Crystal record: CaMg4Zr (P-6m2)

This crystal was built from CaMg4Hf (P-6m2; itself made from Mg2Er by substitution) by replacing Hf by Zr.

How was it computed?
Structure relaxed by PBE in the program VASP. Also run on that structure: LAK (VASP). Relaxed separately: the machine-learned potential MACE-MPA-0.

Computing times, on virtual CPUs of a shared server
Method | k-points | One run
PBE (VASP) | 6×6×3 | 2.7 min on 1 CPU
LAK (VASP) | 6×6×3 | 6.3 min on 2 CPUs
MACE-MPA-0 | n/a | under 1 s on 1 CPU
One run is the wall time to compute the 12-atom cell from scratch, at fixed geometry with those k-points, plus any analysis of its bands, orbitals and charges, which differs between methods.

The density of states is a broadened average over interpolated bands, and can be 20% or more from the value at the Fermi level itself.

Where are the atoms?
The crystal is hexagonal (P-6m2). Its primitive cell in POSCAR format:
CaMg4Zr
1.0
3.0115 5.2161 0
-6.023 0 0
0 0 9.5343
Mg Ca Zr
8 2 2
Direct
0.6711 0.8355 0.5
0.5066 0.0132 0
0.5066 0.4934 0
0.1645 0.8355 0.5
0.3333 0.6667 0.7487
0.3333 0.6667 0.2513
0.9868 0.4934 0
0.1645 0.3289 0.5
0 0 0.195
0 0 0.805
0.6667 0.3333 0.6583
0.6667 0.3333 0.3417

What does the calculation predict?
Property | Method and value
Formation energy (eV/atom) | PBE gives 0.066, MACE-MPA-0 gives 0.038
Volume per atom (Å³) | PBE gives 24.96, MACE-MPA-0 gives 25.26
Bulk modulus (GPa) | MACE-MPA-0 gives 40
Density of states within 0.4 eV of E_F (states/eV per atom) | PBE gives 0.98, LAK gives 0.85

It has no band gap in PBE, and the states at the Fermi level are mainly Zr d. Local-orbital PBE in the program CP2K has no result, as its relaxation didn't settle in 14 steps.

What is known of its stability?
At 0 K, MACE-MPA-0 finds no imaginary vibration in a supercell of 48 atoms. In PBE it is unstable against its elements.